Relaxed structures: Ba2LaRh

Films of Ba2LaRh with (101) faces were cut to different thicknesses. Each has the bulk's composition, and bare surfaces. Indices refer to the conventional cell of the ordered crystal (P4/nmm). The in-plane lattice was held at the bulk's, and all atoms relaxed.

The (101) surface of Ba2LaRh (P4/nmm), 4.0 Å film, relaxed in r2SCAN:
8
Lattice="20.43 0 0 0 4.1635 0 0 0 15.7028" pbc="T T F"
La 8.226 0 6.481
Ba 17.529 2.082 6.898
Ba 13.43 0 7.422
Rh 10.773 0 7.722
Rh 7.381 2.082 7.981
Ba 4.725 2.082 8.281
Ba 0.625 0 8.804
La 9.928 2.082 9.222

The (101) surface of Ba2LaRh (P4/nmm), 4.0 Å film, relaxed in PBEsol:
8
Lattice="19.4022 0 0 0 4.0944 0 0 0 15.7028" pbc="T T F"
La 7.698 0 6.491
Ba 16.815 2.047 6.706
Ba 12.938 0 7.502
Rh 10.25 0 7.655
Rh 6.991 2.047 8.047
Ba 4.303 2.047 8.201
Ba 0.426 0 8.997
La 9.543 2.047 9.212

The (101) surface of Ba2LaRh (P4/nmm), 8.0 Å film, relaxed in r2SCAN:
16
Lattice="20.43 0 0 0 4.1635 0 0 0 19.7067" pbc="T T F"
Ba 18.149 2.082 6.342
La 8.363 0 6.702
Ba 13.69 0 7.377
Rh 10.794 0 7.525
Ba 4.45 2.082 7.775
Rh 7.35 2.082 8.293
La 10.243 2.082 9.323
Ba 0.475 0 9.473
Ba 16.769 2.082 10.234
La 7.001 0 10.384
Rh 9.893 0 11.414
Ba 12.794 0 11.931
Rh 6.45 2.082 12.181
Ba 3.554 2.082 12.33
La 8.881 2.082 13.005
Ba 19.525 0 13.364

The (101) surface of Ba2LaRh (P4/nmm), 8.0 Å film, relaxed in PBEsol:
16
Lattice="19.4022 0 0 0 4.0944 0 0 0 19.7067" pbc="T T F"
Ba 17.329 2.047 6.387
La 7.834 0 6.723
Ba 13.112 0 7.392
Rh 10.324 0 7.518
Ba 4.082 2.047 7.855
Rh 6.929 2.047 8.346
La 9.792 2.047 9.29
Ba 0.383 0 9.468
Ba 15.993 2.047 10.238
La 6.585 0 10.417
Rh 9.447 0 11.361
Ba 12.295 0 11.852
Rh 6.053 2.047 12.189
Ba 3.264 2.047 12.315
La 8.542 2.047 12.983
Ba 18.449 0 13.32

The (101) surface of Ba2LaRh (P4/nmm), 12.0 Å film, relaxed in r2SCAN:
24
Lattice="20.43 0 0 0 4.1635 0 0 0 23.7105" pbc="T T F"
Ba 17.896 2.082 6.275
La 8.352 0 6.741
Ba 13.697 0 7.309
Rh 10.753 0 7.459
Ba 4.539 2.082 7.734
Rh 7.355 2.082 8.378
Ba 0.418 0 9.144
La 10.256 2.082 9.304
Ba 16.851 2.082 10.282
La 7.094 0 10.499
Rh 9.972 0 11.327
Ba 12.882 0 11.773
Ba 3.451 2.082 11.938
Rh 6.362 2.082 12.384
La 9.239 2.082 13.212
Ba 19.913 0 13.428
La 6.078 0 14.406
Ba 15.916 2.082 14.566
Rh 8.979 0 15.332
Ba 11.795 0 15.976
Rh 5.58 2.082 16.251
Ba 2.637 2.082 16.401
La 7.981 2.082 16.969
Ba 18.867 0 17.436

The (101) surface of Ba2LaRh (P4/nmm), 12.0 Å film, relaxed in PBEsol:
24
Lattice="19.4022 0 0 0 4.0944 0 0 0 23.7105" pbc="T T F"
Ba 17.235 2.047 6.393
La 7.839 0 6.777
Ba 13.117 0 7.359
Rh 10.281 0 7.483
Ba 4.124 2.047 7.772
Rh 6.93 2.047 8.434
Ba 0.32 0 9.338
La 9.806 2.047 9.304
Ba 16.015 2.047 10.244
La 6.664 0 10.511
Rh 9.503 0 11.308
Ba 12.328 0 11.791
Ba 3.184 2.047 11.919
Rh 6.009 2.047 12.403
La 8.848 2.047 13.199
Ba 18.899 0 13.467
La 5.706 0 14.406
Ba 15.192 2.047 14.373
Rh 8.582 0 15.276
Ba 11.388 0 15.938
Rh 5.231 2.047 16.227
Ba 2.395 2.047 16.351
La 7.673 2.047 16.934
Ba 17.68 0 17.318
